Trigonal CaCu2Bi2 from first principles

This crystal was built from CaMg2Bi2 (P-3m1) by replacing Mg by Cu.

Method
The geometry is from PBEsol (GPAW, 550 eV cutoff) under symmetry constraints.

Computing times, on virtual CPUs of a shared server
Method | k-points | One run
PBEsol (GPAW) | 9×9×5 | 2 min on 2 CPUs
One run is the wall time to compute the 5-atom cell from scratch, at fixed geometry with those k-points, plus any analysis of its bands, orbitals and charges, which differs between methods.

A machine-learned potential finds that this structure, once disturbed, distorts and gains at least 8 meV per atom. The density of states is a broadened average over interpolated bands, and can be 20% or more from the value at the Fermi level itself.

Structure
The crystal is trigonal, P-3m1 (No. 164), with a = 4.551 Å, c = 6.678 Å. Its sites are Cu 2d (2/3, 1/3, 0.284); Ca 1a (0, 0, 0); Bi 2d (1/3, 2/3, 0.295).

Properties
Formation energy (eV/atom): PBEsol gives −0.144
Volume per atom (Å³): PBEsol gives 23.96
Density of states at E_F (states/eV per atom): PBEsol gives 0.36

It has no band gap in PBEsol, and the states at the Fermi level are mainly Bi p and Cu d. The machine-learned potential PET-OMAD-S has no result, as it relaxes the crystal to another structure.